Relaxed structures: TiV2MoO10

One point defect at a time was put into TiV2MoO10: F interstitial; Cu interstitial. The perfect cell has 28 atoms. Its lattice was held, and the atoms relaxed.

A neutral F interstitial in TiV2MoO10 (P4), 28-atom cell, spin-polarized, relaxed in r2SCAN:
29
Lattice="0 6.5916 4.1247 0 -6.5916 4.1247 6.5916 0 4.1247" pbc="T T T"
Ti 0.004 0.022 1.233
O 1.894 0.21 1.347
V 3.314 -0.027 2.237
O 3.228 -1.569 3.05
O 1.383 -3.494 3.137
O 1.366 2.994 3.121
O 3.594 1.413 3.156
O 2.095 -0.313 4.719
O 3.229 -3.344 5.207
O 3.251 3.258 5.201
O 6.356 1.955 5.284
O 0.156 4.674 5.352
O 0.063 -1.858 5.464
O 4.625 -0.241 5.491
O 1.65 0.855 5.454
V 3.161 -0.083 6.234
V 6.481 -3.267 6.338
V 6.537 3.283 6.319
O 2.863 -1.417 7.221
O 5.096 -2.909 7.298
O 3.371 1.357 7.298
O 5.123 3.315 7.322
O 6.478 0.092 7.358
Mo 3.245 -3.324 7.635
Mo 3.242 3.178 7.625
Ti 6.47 0.031 9.079
O 4.578 -0.175 9.393
O 6.11 1.971 9.57
F 6.502 0.005 11.756

A neutral F interstitial in TiV2MoO10 (P4), 28-atom cell, spin-polarized, relaxed in PBEsol (doubtful):
29
Lattice="0 6.6661 4.0668 0 -6.6661 4.0668 6.6661 0 4.0668" pbc="T T T"
O 1.867 -0.019 1.53
V 3.267 -0.061 2.424
O 1.439 -3.321 3.101
O 1.407 3.255 3.111
O 3.456 1.533 3.199
O 2.29 -0.45 4.4
O 3.324 -3.47 5.147
O 3.265 3.382 5.15
O 0.019 -4.68 5.199
O 1.636 0.602 5.151
O 6.64 -1.931 5.272
O 4.697 0.017 5.292
Ti 6.611 0.022 5.3
V 3.19 -0.049 6.028
V 6.627 3.333 6.217
V 6.581 -3.269 6.299
O 3.056 -1.419 7.005
O 3.208 1.35 7.102
O 3.565 4.992 7.118
O 5.213 3.085 7.162
O 5.141 -3.049 7.265
O 6.4 0.055 7.277
Mo 3.28 -3.326 7.511
F 0.01 0.02 7.51
Mo 3.31 3.185 7.498
Ti 6.35 0.043 9.005
O 4.526 0.016 9.405
O 6.601 -1.833 9.464
O 6.349 1.986 9.506

A neutral Cu interstitial in TiV2MoO10 (P4), 28-atom cell, relaxed in r2SCAN:
29
Lattice="0 6.5916 4.1247 0 -6.5916 4.1247 6.5916 0 4.1247" pbc="T T T"
V 3.31 0.018 2.092
V 0.025 3.334 2.131
O 1.423 -3.067 2.929
O 3.06 1.468 3.029
O 3.306 -3.281 5.084
Ti 6.506 -0.108 5.078
O 4.6 0.215 5.137
O 3.364 3.326 5.103
O 1.909 -0.257 5.188
O 0.216 1.902 5.153
O 0.25 -4.645 5.314
O 1.952 6.368 5.269
V 3.276 -0.044 6.126
O 5.178 -3.545 7.119
O 3.569 -1.437 7.115
O 3.098 1.429 7.087
O 1.474 -3.018 7.189
O 6.528 -0.084 7.247
O 5.171 3.057 7.193
O 3.525 5.163 7.181
Mo 3.326 -3.285 7.528
O 0.081 0.094 7.473
Mo 3.343 3.333 7.507
Cu 1.32 1.539 7.828
Ti 6.556 -0.038 8.939
O 6.292 4.596 9.239
O 6.357 -1.945 9.378
O 4.647 0.218 9.353
V 6.567 3.26 10.23

A neutral Cu interstitial in TiV2MoO10 (P4), 28-atom cell, relaxed in PBEsol:
29
Lattice="0 6.6661 4.0668 0 -6.6661 4.0668 6.6661 0 4.0668" pbc="T T T"
V 3.354 0.021 2.073
V 0.027 3.355 2.096
O 1.448 -3.245 2.904
O 3.412 -1.461 3.014
O 3.277 1.491 3.003
O 1.497 3.436 3.023
O 3.343 -3.319 5.034
Ti 6.579 -0.101 5.006
O 3.392 3.37 5.049
O 1.927 -0.113 5.083
O 4.663 0.066 5.07
O 0.058 1.921 5.075
O 0.12 -4.698 5.201
V 3.297 -0.031 6.043
O 5.227 -3.404 7.021
O 3.429 -1.45 7.025
O 3.221 1.451 6.999
O 6.606 -0.077 7.143
O 5.207 3.212 7.085
O 0.094 0.106 7.334
Mo 3.362 -3.316 7.403
Mo 3.375 3.371 7.385
Cu 1.38 1.503 7.732
Ti 6.635 -0.036 8.844
O 6.542 4.662 9.097
O 4.708 0.065 9.224
O 6.576 -1.958 9.255
O 1.967 -0.056 9.26
V 6.642 3.3 10.09
